Relaxed structures: CaPd6Cu6

One point defect at a time was put into CaPd6Cu6: Cu vacancy (site 2 of 2); Pd vacancy (site 1 of 3); Cu-on-Pd antisite (site 3 of 3). The perfect cell has 26 atoms. Its lattice was held, and the atoms relaxed.

CaPd6Cu6 (C2/m), relaxed in r2SCAN:
{"group": "C2/m", "cell": {"a": 9.889, "b": 8.776, "c": 4.919, "beta": 119.83}, "sites": [["Ca", "2a", 0, 0, 0], ["Cu", "4e", 0.25, 0.25, 0], ["Cu", "4f", 0.25, 0.25, 0.5], ["Cu", "4h", 0, 0.2355, 0.5], ["Pd", "4g", 0, 0.3487, 0], ["Pd", "4i", 0.1547, 0.5, 0.6548], ["Pd", "4i", 0.1935, 0, 0.6934]]}

CaPd6Cu6 (C2/m), relaxed in PBEsol:
{"group": "C2/m", "cell": {"a": 9.823, "b": 8.733, "c": 4.881, "beta": 119.8}, "sites": [["Ca", "2a", 0, 0, 0], ["Cu", "4e", 0.25, 0.25, 0], ["Cu", "4f", 0.25, 0.25, 0.5], ["Cu", "4h", 0, 0.2347, 0.5], ["Pd", "4g", 0, 0.3498, 0], ["Pd", "4i", 0.1543, 0.5, 0.6541], ["Pd", "4i", 0.1945, 0, 0.6945]]}

A neutral Cu vacancy (site 2 of 2) in CaPd6Cu6 (C2/m), 26-atom cell, relaxed in r2SCAN:
25
Lattice="-2.4593 4.2896 4.3881 2.4593 -4.2896 4.3881 7.378 4.2896 4.3881" pbc="T T T"
Cu 3.632 2.162 2.22
Pd 0.009 0.001 3.051
Pd 0.042 2.592 4.337
Pd 2.455 -1.317 4.374
Pd 2.464 1.317 4.402
Pd 4.907 2.626 4.394
Ca 2.441 4.296 4.397
Pd 0.025 -0.012 5.71
Pd 4.909 -0.001 5.725
Cu -0.028 4.319 6.444
Cu 4.918 4.29 6.453
Cu 1.287 -2.162 6.557
Cu -1.218 2.15 6.552
Cu 1.23 2.145 6.582
Cu 3.678 2.14 6.612
Cu 6.148 2.145 6.582
Cu 3.689 6.434 6.582
Cu 2.487 -0.029 6.72
Cu 7.379 0 6.711
Pd 2.434 4.302 7.455
Ca 0.018 -0.007 8.768
Pd 2.417 1.698 8.827
Pd 7.39 1.664 8.77
Pd 4.904 2.962 8.791
Pd 4.933 5.617 8.762

A neutral Cu vacancy (site 2 of 2) in CaPd6Cu6 (C2/m), 26-atom cell, relaxed in PBEsol:
25
Lattice="-2.4407 4.2623 4.3666 2.4407 -4.2623 4.3666 7.322 4.2623 4.3666" pbc="T T T"
Cu 3.597 2.152 2.212
Pd 0.012 0.002 3.048
Pd 0.044 2.563 4.316
Pd 2.436 -1.304 4.352
Pd 2.445 1.304 4.381
Pd 4.87 2.599 4.373
Ca 2.423 4.271 4.378
Pd 0.027 -0.013 5.674
Pd 4.87 -0.002 5.686
Cu -0.031 4.295 6.404
Cu 4.881 4.263 6.416
Cu 1.284 -2.152 6.521
Cu -1.209 2.136 6.519
Cu 1.22 2.131 6.55
Cu 6.102 2.131 6.55
Cu 3.661 6.393 6.55
Cu 3.65 2.126 6.581
Cu 2.471 -0.033 6.696
Cu 7.323 -0.001 6.684
Pd 2.414 4.276 7.426
Ca 0.017 -0.009 8.722
Pd 7.334 1.664 8.727
Pd 4.866 2.948 8.748
Pd 4.896 5.577 8.718
Pd 2.397 1.699 8.784

A neutral Pd vacancy (site 1 of 3) in CaPd6Cu6 (C2/m), 26-atom cell, relaxed in r2SCAN:
25
Lattice="-2.4593 4.2896 4.3881 2.4593 -4.2896 4.3881 7.378 4.2896 4.3881" pbc="T T T"
Cu 1.231 -2.115 2.202
Cu 1.241 2.148 2.209
Cu 3.686 2.129 2.206
Pd -0.01 0.02 3.049
Ca 2.459 -4.207 4.388
Pd 2.468 1.107 4.388
Pd 0.01 2.61 4.388
Pd 4.904 2.628 4.388
Ca 2.458 4.263 4.388
Pd -0.01 0.02 5.727
Pd 4.928 -0.008 5.721
Cu 0.001 4.274 6.432
Cu 4.919 4.301 6.445
Cu 1.231 -2.115 6.574
Cu 1.241 2.148 6.567
Cu 3.686 2.129 6.57
Cu 6.147 2.157 6.581
Cu 2.46 -0.015 6.732
Cu 7.378 0.011 6.72
Pd 2.469 4.281 7.443
Pd 2.441 1.7 8.776
Pd 7.39 1.698 8.776
Pd 4.912 2.974 8.776
Pd 4.914 5.634 8.776
Cu 6.147 2.157 10.972

A neutral Pd vacancy (site 1 of 3) in CaPd6Cu6 (C2/m), 26-atom cell, relaxed in PBEsol:
25
Lattice="-2.4407 4.2623 4.3666 2.4407 -4.2623 4.3666 7.322 4.2623 4.3666" pbc="T T T"
Cu 1.221 -2.101 2.194
Cu 1.231 2.135 2.197
Cu 3.658 2.116 2.196
Pd -0.011 0.02 3.044
Ca 2.441 -4.179 4.367
Pd 2.448 1.091 4.367
Pd 0.01 2.581 4.367
Pd 4.866 2.602 4.367
Ca 2.438 4.233 4.367
Pd -0.011 0.02 5.689
Pd 4.892 -0.007 5.684
Cu 0.001 4.249 6.391
Cu 4.882 4.274 6.406
Cu 1.221 -2.101 6.539
Cu 1.231 2.135 6.536
Cu 3.658 2.116 6.537
Cu 6.101 2.144 6.548
Cu 2.442 -0.013 6.709
Cu 7.322 0.012 6.694
Pd 2.452 4.256 7.416
Pd 2.427 1.699 8.733
Pd 7.329 1.694 8.733
Pd 4.875 2.96 8.733
Pd 4.877 5.595 8.733
Cu 6.101 2.144 10.918

A neutral Cu-on-Pd antisite (site 3 of 3) in CaPd6Cu6 (C2/m), 26-atom cell, relaxed in r2SCAN:
26
Lattice="-2.4593 4.2896 4.3881 2.4593 -4.2896 4.3881 7.378 4.2896 4.3881" pbc="T T T"
Cu 1.216 -2.114 2.194
Cu 1.215 2.11 2.197
Cu 3.686 2.144 2.194
Cu 0 0 3.135
Pd 2.46 -1.332 4.388
Pd 2.458 1.324 4.386
Pd -0.003 2.616 4.383
Pd 4.92 2.636 4.387
Ca 2.459 4.29 4.393
Pd 0 0 5.666
Pd 4.919 0 5.724
Cu -0.022 4.286 6.466
Cu 4.94 4.293 6.466
Cu 1.227 2.142 6.58
Cu 3.692 2.145 6.582
Cu 6.163 2.18 6.585
Cu 6.162 6.404 6.582
Cu 2.459 -0.009 6.703
Cu 7.378 0.009 6.703
Pd 2.459 4.29 7.448
Ca 0 0 8.747
Pd 2.458 1.654 8.775
Pd 7.381 1.674 8.771
Pd 4.92 2.966 8.774
Pd 4.918 5.622 8.776
Cu 6.151 2.148 10.968

A neutral Cu-on-Pd antisite (site 3 of 3) in CaPd6Cu6 (C2/m), 26-atom cell, relaxed in PBEsol:
26
Lattice="-2.4407 4.2623 4.3666 2.4407 -4.2623 4.3666 7.322 4.2623 4.3666" pbc="T T T"
Cu 1.209 -2.104 2.184
Cu 1.208 2.099 2.187
Cu 3.659 2.131 2.184
Cu 0 0 3.115
Pd 2.443 -1.32 4.367
Pd 2.44 1.312 4.366
Pd -0.003 2.593 4.362
Pd 4.883 2.61 4.366
Ca 2.441 4.262 4.372
Pd 0 0 5.626
Pd 4.881 0 5.687
Cu -0.019 4.259 6.428
Cu 4.9 4.266 6.428
Cu 1.217 2.128 6.548
Cu 3.663 2.132 6.551
Cu 6.114 2.163 6.554
Cu 6.113 6.366 6.551
Cu 2.44 -0.009 6.678
Cu 7.323 0.009 6.678
Pd 2.441 4.262 7.421
Ca 0 0 8.703
Pd 2.439 1.653 8.733
Pd 7.325 1.669 8.729
Pd 4.882 2.95 8.733
Pd 4.879 5.582 8.734
Cu 6.105 2.135 10.914
